Relaxed structures: V4MnIr5

In V4MnIr5, every Mn atom was replaced by Fe or W. Each began in the structure of V4MnIr5, and the atoms and the lattice relaxed within its symmetry.

V4MnIr5 (P4/mmm), spin-polarized, relaxed in TPSS (VASP) (doubtful):
{"group": "P4/mmm", "cell": {"a": 2.739, "c": 18.217}, "sites": [["Ir", "1d", 0.5, 0.5, 0.5], ["Ir", "2h", 0.5, 0.5, 0.0998], ["Ir", "2h", 0.5, 0.5, 0.2993], ["Mn", "1a", 0, 0, 0], ["V", "2g", 0, 0, 0.1989], ["V", "2g", 0, 0, 0.3997]]}

V4FeIr5 (P4/mmm), spin-polarized, relaxed in TPSS (VASP):
{"group": "P4/mmm", "cell": {"a": 2.726, "c": 18.263}, "sites": [["Fe", "1a", 0, 0, 0], ["Ir", "1d", 0.5, 0.5, 0.5], ["Ir", "2h", 0.5, 0.5, 0.0992], ["Ir", "2h", 0.5, 0.5, 0.299], ["V", "2g", 0, 0, 0.1981], ["V", "2g", 0, 0, 0.3995]]}

V4WIr5 (P4/mmm), relaxed in PBEsol (VASP):
{"group": "P4/mmm", "cell": {"a": 2.729, "c": 18.441}, "sites": [["Ir", "1d", 0.5, 0.5, 0.5], ["Ir", "2h", 0.5, 0.5, 0.1057], ["Ir", "2h", 0.5, 0.5, 0.3034], ["V", "2g", 0, 0, 0.2047], ["V", "2g", 0, 0, 0.4017], ["W", "1a", 0, 0, 0]]}

V4WIr5 (P4/mmm), relaxed in TPSS (VASP):
{"group": "P4/mmm", "cell": {"a": 2.742, "c": 18.532}, "sites": [["Ir", "1d", 0.5, 0.5, 0.5], ["Ir", "2h", 0.5, 0.5, 0.105], ["Ir", "2h", 0.5, 0.5, 0.3032], ["V", "2g", 0, 0, 0.2044], ["V", "2g", 0, 0, 0.4016], ["W", "1a", 0, 0, 0]]}
